Relaxed structures: In2GaPAs2

One point defect at a time was put into In2GaPAs2: P vacancy; As-on-P antisite; In-on-As antisite (next to 4 In). The perfect cell has 24 atoms. Its lattice was held, and the atoms relaxed.

In2GaPAs2 (P3m1), relaxed in PBEsol (VASP):
{"group": "P3m1", "cell": {"a": 4.152, "c": 10.236}, "sites": [["As", "1b", "1/3", "2/3", 0.6675], ["As", "1c", "2/3", "1/3", 0.317], ["Ga", "1c", "2/3", "1/3", 0.0776], ["In", "1a", 0, 0, 0.7636], ["In", "1b", "1/3", "2/3", 0.4118], ["P", "1a", 0, 0, 0.0125]]}

A neutral P vacancy in In2GaPAs2 (P3m1), 24-atom cell, relaxed in PBEsol (VASP):
{"group": "P3m1", "cell": {"a": 8.304, "c": 10.236}, "sites": [["As", "1a", 0, 0, 0.3373], ["As", "1c", "2/3", "1/3", 0.6715], ["As", "3d", 0.0368, 0.5184, 0.3224], ["As", "3d", 0.169, 0.3379, 0.695], ["Ga", "1c", "2/3", "1/3", 0.9165], ["Ga", "3d", 0.1585, 0.317, 0.937], ["In", "1a", 0, 0, 0.598], ["In", "1b", "1/3", "2/3", 0.136], ["In", "3d", 0.008, 0.504, 0.5822], ["In", "3d", 0.3441, 0.1721, 0.2507], ["P", "3d", 0.3369, 0.1685, 0.997]]}

A neutral As-on-P antisite in In2GaPAs2 (P3m1), 24-atom cell, relaxed in PBEsol (VASP):
{"group": "P3m1", "cell": {"a": 8.304, "c": 10.236}, "sites": [["As", "1a", 0, 0, 0.9873], ["As", "1b", "1/3", "2/3", 0.6839], ["As", "1c", "2/3", "1/3", 0.3296], ["As", "3d", 0.1676, 0.3352, 0.3342], ["As", "3d", 0.3354, 0.1677, 0.6819], ["Ga", "1b", "1/3", "2/3", 0.9219], ["Ga", "3d", 0.3408, 0.1704, 0.9209], ["In", "1a", 0, 0, 0.2428], ["In", "1c", "2/3", "1/3", 0.5841], ["In", "3d", 0.0006, 0.5003, 0.2361], ["In", "3d", 0.1669, 0.3337, 0.5896], ["P", "3d", 0.5, 0.0001, 0.9874]]}

A neutral In-on-As antisite (next to 4 In) in In2GaPAs2 (P3m1), 24-atom cell, relaxed in PBEsol (VASP):
{"group": "P3m1", "cell": {"a": 8.304, "c": 10.236}, "sites": [["As", "1c", "2/3", "1/3", 0.6764], ["As", "3d", 0.1698, 0.3396, 0.6884], ["As", "3d", 0.5015, 0.0031, 0.3321], ["Ga", "1c", "2/3", "1/3", 0.9133], ["Ga", "3d", 0.17, 0.3401, 0.9251], ["In", "1a", 0, 0, 0.3517], ["In", "1a", 0, 0, 0.6112], ["In", "1b", "1/3", "2/3", 0.2427], ["In", "3d", 0.0009, 0.5004, 0.5881], ["In", "3d", 0.3379, 0.169, 0.2239], ["P", "1b", "1/3", "2/3", 0.9962], ["P", "3d", 0.3368, 0.1684, 0.9787]]}
